Orthorhombic Ag2CoAlF7 from first principles

The starting structure is that of Ag2NiAlF7 (Imma), with Ni replaced by Co.

VASP relaxed the atoms and the lattice in PBE+U, with PBE PAW potentials (F, Al, Co, Ag), a 520 eV cutoff, Gaussian smearing of 0.05 eV, U = 3.32 eV on Co d and 4×4×4 k-points along the computed cell's own vectors. r2SCAN was run once at that geometry, with no U, from the same starting spins. The spins are collinear and spin–orbit coupling is left out, so no moment has an orbital part. An atom's moment is the part within a sphere round it, so the atoms' moments needn't add up to the cell's. In a test, such moments on V to Ni lay typically 0.2 to 0.4 μB from measured ordered moments. In a test, a search of spin orders like the one below ended with antiparallel spins for three in four known antiferromagnets, and with parallel ones for seven in eight ferromagnets.

Computing times, on virtual CPUs of a shared server
Method | k-points | Work | Runs | Total CPU time
PBE+U (VASP) | 4×4×4 | 1 cell of 22 atoms, relaxed | 5 | 3.5 h
r2SCAN (VASP) | 4×4×4 | 1 cell of 22 atoms, fixed geometry | 1 | 83 min
A total includes any relaxation, mostly from another method's geometry, and further runs for band edges, spin states, other properties or references, whose cells and meshes can differ.

The PBE+U formation energy is against the pure elements, each relaxed by the same method but with no U on Co. It includes the fitted corrections of Wang et al. (2021) that the Materials Project uses: −0.462 eV for each F and −1.638 eV for each Co. In a test on known compounds, such values lay typically 0.05 eV per atom from measured enthalpies, and over 0.18 in one case of ten. It doesn't show whether the crystal is stable against other compounds.

The crystal is orthorhombic (Imma). Its 22-atom cell in extended XYZ format, in Å:
22
Lattice="-3.6683 5.1206 3.8989 3.6683 -5.1206 3.8989 3.6683 5.1206 -3.8989" pbc="T T T"
F 0 0.874 5.54
F 3.668 -0.874 1.641
F 1.314 1.14 3.353
F -1.314 3.981 3.353
F 1.314 3.981 3.353
F 2.355 6.261 -0.546
F 1.314 -1.14 4.445
F 2.355 1.14 0.546
F 4.982 1.14 0.546
F 2.355 3.981 0.546
F 3.668 2.56 2.804
F 3.668 4.247 -1.641
F 0 5.994 2.258
F 0 2.56 1.095
Al 0 0 3.899
Al 3.668 0 0
Co -1.834 2.56 1.949
Co 1.834 2.56 1.949
Ag 0 0 0
Ag 0 5.121 0
Ag 1.834 -2.56 1.949
Ag 1.834 2.56 -1.949

Spin moments in μB, in the same order of atoms:
PBE+U: 0.00 0.00 −0.02 0.02 −0.02 0.02 0.02 −0.02 0.02 −0.02 0.00 0.00 0.00 0.00 0.00 0.00 2.80 −2.80 0.00 0.00 0.00 0.00
r2SCAN: 0.00 0.00 −0.02 0.02 −0.02 0.02 0.02 −0.02 0.02 −0.02 0.00 0.00 0.00 0.00 0.00 0.00 2.77 −2.77 0.00 0.00 0.00 0.00

Property | Method and value
Net spin moment of the 22-atom cell | PBE+U gives 0.00 μB, r2SCAN gives 0.00 μB
Formation energy | PBE+U gives −2.509 eV/atom
Volume | PBE+U gives 13.32 Å³ per atom

In PBE+U the state given has antiparallel spins that cancel, and a gap at the computed k-points. Its spins started with sizes of 4 μB on Co. The crystal was first relaxed from a start with parallel spins, and one other pattern of signs was then tried at that geometry. That lay 4 meV per atom of Co below the first state, so it was relaxed in its turn and is the one given. The first had parallel spins, with a net moment of 6.00 μB for this cell. So small a difference leaves the true order open. The relaxation kept the symmetry of the atoms and their starting spins. Any distortions of under 0.02 Å were then averaged out.